Crystal record: Ru3AuAlB7 (Pm)

The starting structure is that of RuB2 (Pmmn), with 1/4 of the Ru replaced by Au and 1/8 of the B replaced by Al in one ordered arrangement.

PBEsol: plane-wave DFT (Quantum ESPRESSO), gave the structure
PET-MAD-S 1.6: machine-learned potential, relaxed for itself

Computing times, on virtual CPUs of a shared server
Method | k-points | One run
PBEsol (Quantum ESPRESSO) | 7×10×3 | 1.8 min on 6 CPUs
PET-MAD-S 1.6 | n/a | under 1 s on 1 CPU
One run is the wall time to compute the 12-atom cell from scratch, at fixed geometry with those k-points, plus any analysis of its bands, orbitals and charges, which differs between methods.

A machine-learned potential finds that this structure, once disturbed, distorts and gains at least 20 meV per atom. The density of states is a broadened average over interpolated bands, and can be 20% or more from the value at the Fermi level itself.

Monoclinic, Pm (No. 6), with a = 4.027 Å, b = 2.913 Å, c = 10.305 Å, β = 94.0°
B 1a (0.718, 0, 0.5672), 1a (0.579, 0, 0.9326), 1b (0.319, 1/2, 0.8801), 1a (0.639, 0, 0.1046), 1b (0.374, 1/2, 0.1534), 1a (0.682, 0, 0.3833), 1b (0.410, 1/2, 0.3314)
Al 1b (0.270, 1/2, 0.6424)
Ru 1a (0.134, 0, 0.0252), 1a (0.194, 0, 0.4529), 1b (0.877, 1/2, 0.2412)
Au 1b (0.804, 1/2, 0.7856)

At 0 K, PET-MAD-S 1.6 finds it unstable, with imaginary vibration in a supercell of 48 atoms (down to 139i cm⁻¹).

Property | Method and value
Formation energy (eV/atom) | PBEsol gives −0.053, PET-MAD-S 1.6 gives −0.037
Volume per atom (Å³) | PBEsol gives 10.05, PET-MAD-S 1.6 gives 10.26
Bulk modulus (GPa) | PET-MAD-S 1.6 gives 126
Density of states within 0.4 eV of E_F (states/eV per atom) | PBEsol gives 0.27

It has no band gap in PBEsol, and the states at the Fermi level are mainly Ru d and B p.